Relaxed structures: ZrTiN2

One point defect at a time was put into ZrTiN2: N vacancy (next to 4 Ti and 2 Zr); Ti vacancy. The perfect cell has 32 atoms. Its lattice was held, and the atoms relaxed.

ZrTiN2 (Pmmn), relaxed in PBEsol (VASP):
{"group": "Pmmn", "origin": 2, "cell": {"a": 3.099, "b": 4.415, "c": 6.209}, "sites": [["N", "2b", 0.25, 0.75, 0.1353], ["N", "2b", 0.25, 0.75, 0.6113], ["Ti", "2a", 0.25, 0.25, 0.6187], ["Zr", "2a", 0.25, 0.25, 0.1331]]}

A neutral N vacancy (next to 4 Ti and 2 Zr) in ZrTiN2 (Pmmn), 32-atom cell, relaxed in PBEsol (VASP):
{"group": "Fmm2", "cell": {"a": 8.831, "b": 12.398, "c": 12.417}, "sites": [["N", "4a", 0, 0, 0.3181], ["N", "4a", 0, 0, 0.556], ["N", "4a", 0, 0, 0.8212], ["N", "8c", 0, 0.2486, 0.3177], ["N", "8c", 0, 0.2491, 0.0559], ["N", "16e", 0.2491, 0.1242, 0.9449], ["N", "16e", 0.2496, 0.1244, 0.1819], ["Ti", "8b", 0.25, 0.25, 0.0595], ["Ti", "8c", 0, 0.1262, 0.44], ["Ti", "8c", 0, 0.1316, 0.9342], ["Ti", "8d", 0.2338, 0, 0.5598], ["Zr", "8b", 0.25, 0.25, 0.3161], ["Zr", "8c", 0, 0.1255, 0.6849], ["Zr", "8c", 0, 0.127, 0.1862], ["Zr", "8d", 0.2493, 0, 0.8169]]}

A neutral Ti vacancy in ZrTiN2 (Pmmn), 32-atom cell, relaxed in PBEsol (VASP):
{"group": "Fmm2", "cell": {"a": 8.831, "b": 12.398, "c": 12.417}, "sites": [["N", "8b", 0.25, 0.25, 0.0666], ["N", "8b", 0.25, 0.25, 0.3053], ["N", "8c", 0, 0.1241, 0.9334], ["N", "8c", 0, 0.1252, 0.6934], ["N", "8c", 0, 0.1283, 0.1929], ["N", "8c", 0, 0.1296, 0.4363], ["N", "8d", 0.2397, 0, 0.8054], ["N", "8d", 0.2499, 0, 0.0676], ["Ti", "4a", 0, 0, 0.8082], ["Ti", "8c", 0, 0.2459, 0.3099], ["Ti", "16e", 0.2472, 0.1229, 0.192], ["Zr", "4a", 0, 0, 0.074], ["Zr", "4a", 0, 0, 0.5624], ["Zr", "8c", 0, 0.2497, 0.5662], ["Zr", "16e", 0.2476, 0.1234, 0.431]]}
